Relaxed structures: ScIn3O6

A uniaxial stress strained ScIn3O6 along [11-20]. Positive strain is tensile. The atoms and the rest of the lattice relaxed, so that the only stress is the imposed one.

ScIn3O6 (P-3m1), -1.6% uniaxial strain along [11-20], relaxed in PBE (VASP):
{"group": "C2/m", "cell": {"a": 6.198, "b": 3.486, "c": 12.591, "beta": 90.04}, "sites": [["In", "2a", 0, 0, 0], ["In", "4i", 0.1636, 0.5, 0.2543], ["O", "4i", 0.0074, 0, 0.742], ["O", "4i", 0.1654, 0.5, 0.4272], ["O", "4i", 0.1659, 0.5, 0.08], ["Sc", "2c", 0, 0, 0.5]]}

ScIn3O6 (P-3m1), -0.8% uniaxial strain along [11-20], relaxed in PBE (VASP):
{"group": "C2/m", "cell": {"a": 6.167, "b": 3.515, "c": 12.573, "beta": 90.02}, "sites": [["In", "2a", 0, 0, 0], ["In", "4i", 0.1652, 0.5, 0.2544], ["O", "4i", 0.0036, 0, 0.7419], ["O", "4i", 0.1661, 0.5, 0.4274], ["O", "4i", 0.1663, 0.5, 0.0798], ["Sc", "2c", 0, 0, 0.5]]}

ScIn3O6 (P-3m1), +0.8% uniaxial strain along [11-20], relaxed in PBE (VASP):
{"group": "C2/m", "cell": {"a": 6.108, "b": 3.572, "c": 12.536, "beta": 90.02}, "sites": [["In", "2a", 0, 0, 0], ["In", "4i", 0.1682, 0.5, 0.7455], ["O", "4i", 0.0037, 0, 0.7417], ["O", "4i", 0.167, 0.5, 0.9204], ["O", "4i", 0.1672, 0.5, 0.5723], ["Sc", "2c", 0, 0, 0.5]]}

ScIn3O6 (P-3m1), +1.6% uniaxial strain along [11-20], relaxed in PBE (VASP):
{"group": "C2/m", "cell": {"a": 6.078, "b": 3.6, "c": 12.517, "beta": 90.04}, "sites": [["In", "2a", 0, 0, 0], ["In", "4i", 0.1698, 0.5, 0.7455], ["O", "4i", 0.0075, 0, 0.7416], ["O", "4i", 0.1673, 0.5, 0.9205], ["O", "4i", 0.1677, 0.5, 0.5722], ["Sc", "2c", 0, 0, 0.5]]}

ScIn3O6 (P-3m1), +1.6% uniaxial strain along [11-20], other dimensions held, relaxed in PBE (VASP):
{"group": "C2/m", "cell": {"a": 6.137, "b": 3.6, "c": 12.554, "beta": 90.0}, "sites": [["In", "2a", 0, 0, 0], ["In", "4i", 0.1686, 0.5, 0.7454], ["O", "4i", 0.0047, 0, 0.7415], ["O", "4i", 0.1673, 0.5, 0.9205], ["O", "4i", 0.1675, 0.5, 0.5721], ["Sc", "2c", 0, 0, 0.5]]}
